Relaxed structures: In2GaAl2N5

In In2GaAl2N5, every Ga atom was replaced by B or Sc. Each began in the structure of In2GaAl2N5, and the atoms and the lattice relaxed within its symmetry.

In2BAl2N5 (R3m), unstable to distortion according to a learned potential, relaxed in r2SCAN:
{"group": "R3m", "cell": {"a": 3.178, "c": 39.529}, "sites": [["Al", "3a", 0, 0, 0.0013], ["Al", "3a", 0, 0, 0.1935], ["B", "3a", 0, 0, 0.8069], ["In", "3a", 0, 0, 0.4058], ["In", "3a", 0, 0, 0.5981], ["N", "3a", 0, 0, 0.0476], ["N", "3a", 0, 0, 0.2398], ["N", "3a", 0, 0, 0.4601], ["N", "3a", 0, 0, 0.6524], ["N", "3a", 0, 0, 0.8445]]}

In2BAl2N5 (R3m), unstable to distortion according to a learned potential, relaxed in PBEsol:
{"group": "R3m", "cell": {"a": 3.172, "c": 39.52}, "sites": [["Al", "3a", 0, 0, 0.0013], ["Al", "3a", 0, 0, 0.1935], ["B", "3a", 0, 0, 0.8066], ["In", "3a", 0, 0, 0.406], ["In", "3a", 0, 0, 0.5982], ["N", "3a", 0, 0, 0.0478], ["N", "3a", 0, 0, 0.2399], ["N", "3a", 0, 0, 0.4602], ["N", "3a", 0, 0, 0.6524], ["N", "3a", 0, 0, 0.8443]]}

In2ScAl2N5 (R3m), relaxed in r2SCAN:
{"group": "R3m", "cell": {"a": 3.336, "c": 41.218}, "sites": [["Al", "3a", 0, 0, 0.0004], ["Al", "3a", 0, 0, 0.7991], ["In", "3a", 0, 0, 0.4], ["In", "3a", 0, 0, 0.6013], ["N", "3a", 0, 0, 0.1464], ["N", "3a", 0, 0, 0.3469], ["N", "3a", 0, 0, 0.5489], ["N", "3a", 0, 0, 0.7539], ["N", "3a", 0, 0, 0.9553], ["Sc", "3a", 0, 0, 0.1979]]}

In2ScAl2N5 (R3m), relaxed in PBEsol:
{"group": "R3m", "cell": {"a": 3.332, "c": 41.086}, "sites": [["Al", "3a", 0, 0, 0.0005], ["Al", "3a", 0, 0, 0.7993], ["In", "3a", 0, 0, 0.4], ["In", "3a", 0, 0, 0.6011], ["N", "3a", 0, 0, 0.1466], ["N", "3a", 0, 0, 0.3469], ["N", "3a", 0, 0, 0.5487], ["N", "3a", 0, 0, 0.7539], ["N", "3a", 0, 0, 0.955], ["Sc", "3a", 0, 0, 0.198]]}

In2ScAl2N5 (R3m), held on the lattice of In2GaAl2N5, relaxed in r2SCAN:
{"group": "R3m", "cell": {"a": 3.275, "c": 40.693}, "sites": [["Al", "3a", 0, 0, 0.0006], ["Al", "3a", 0, 0, 0.7992], ["In", "3a", 0, 0, 0.3997], ["In", "3a", 0, 0, 0.6011], ["N", "3a", 0, 0, 0.1463], ["N", "3a", 0, 0, 0.3468], ["N", "3a", 0, 0, 0.549], ["N", "3a", 0, 0, 0.7541], ["N", "3a", 0, 0, 0.9555], ["Sc", "3a", 0, 0, 0.1977]]}

In2ScAl2N5 (R3m), held on the lattice of In2GaAl2N5, relaxed in PBEsol:
{"group": "R3m", "cell": {"a": 3.275, "c": 40.637}, "sites": [["Al", "3a", 0, 0, 0.0006], ["Al", "3a", 0, 0, 0.7994], ["In", "3a", 0, 0, 0.3997], ["In", "3a", 0, 0, 0.6009], ["N", "3a", 0, 0, 0.1465], ["N", "3a", 0, 0, 0.3468], ["N", "3a", 0, 0, 0.5488], ["N", "3a", 0, 0, 0.7541], ["N", "3a", 0, 0, 0.9553], ["Sc", "3a", 0, 0, 0.1978]]}
